Relaxed structures: Sr2Sn2Bi

Films of Sr2Sn2Bi with (110) faces were cut to different thicknesses. Each has the bulk's composition, and bare surfaces. Indices refer to the conventional cell of the ordered crystal (Cmmm). The in-plane lattice was held at the bulk's, and all atoms relaxed.

The (110) surface of Sr2Sn2Bi (Cmmm), 4.4 Å film, relaxed in r2SCAN:
5
Lattice="4.6386 0 0 0 8.3197 0 0 0 16.2928" pbc="T T F"
Sn 2.319 3.894 7.039
Sr 0 6.799 7.026
Bi 2.319 0.627 8.146
Sr 0 2.775 9.266
Sn 2.319 5.68 9.254

The (110) surface of Sr2Sn2Bi (Cmmm), 4.4 Å film, relaxed in PBEsol:
5
Lattice="4.5263 0 0 0 8.25 0 0 0 16.2928" pbc="T T F"
Sn 2.263 3.856 7.012
Sr 0 6.687 6.991
Bi 2.263 0.622 8.146
Sr 0 2.807 9.302
Sn 2.263 5.637 9.281

The (110) surface of Sr2Sn2Bi (Cmmm), 8.7 Å film, relaxed in r2SCAN:
10
Lattice="4.6386 0 0 0 8.3197 0 0 0 20.6465" pbc="T T F"
Sn 2.319 3.945 6.852
Sr 0 7.052 6.856
Bi 2.319 1.006 8.012
Sn 2.319 5.841 8.99
Sr 0 3.128 9.603
Sr 0 7.699 11.044
Sn 2.319 4.987 11.657
Bi 2.319 1.502 12.635
Sr 0 3.776 13.791
Sn 2.319 6.883 13.795

The (110) surface of Sr2Sn2Bi (Cmmm), 8.7 Å film, relaxed in PBEsol:
10
Lattice="4.5263 0 0 0 8.25 0 0 0 20.6465" pbc="T T F"
Sr 0 6.756 6.804
Sn 2.263 3.795 6.935
Bi 2.263 0.778 8.126
Sn 2.263 5.783 8.996
Sr 0 3.08 9.665
Sr 0 7.657 10.982
Sn 2.263 4.954 11.65
Bi 2.263 1.708 12.521
Sn 2.263 6.942 13.712
Sr 0 3.981 13.843

The (110) surface of Sr2Sn2Bi (Cmmm), 13.1 Å film, relaxed in r2SCAN:
15
Lattice="4.6386 0 0 0 8.3197 0 0 0 25.0002" pbc="T T F"
Sr 0 6.983 6.834
Sn 2.319 3.922 6.857
Bi 2.319 0.974 8.005
Sn 2.319 5.83 8.99
Sr 0 3.163 9.562
Sr 0 7.758 10.828
Sn 2.319 4.899 11.639
Bi 2.319 1.881 12.5
Sn 2.319 7.182 13.362
Sr 0 4.323 14.172
Sr 0 0.599 15.438
Sn 2.319 6.252 16.01
Bi 2.319 2.788 16.996
Sn 2.319 8.16 18.143
Sr 0 5.099 18.166

The (110) surface of Sr2Sn2Bi (Cmmm), 13.1 Å film, relaxed in PBEsol:
15
Lattice="4.5263 0 0 0 8.25 0 0 0 25.0002" pbc="T T F"
Sr 0 6.772 6.841
Sn 2.263 3.781 6.941
Bi 2.263 0.813 8.113
Sn 2.263 5.748 9.017
Sr 0 3.085 9.634
Sr 0 7.653 10.815
Sn 2.263 4.839 11.661
Bi 2.263 1.865 12.5
Sn 2.263 7.141 13.339
Sr 0 4.328 14.185
Sr 0 0.645 15.366
Sn 2.263 6.232 15.983
Bi 2.263 2.918 16.888
Sn 2.263 8.199 18.06
Sr 0 5.208 18.159
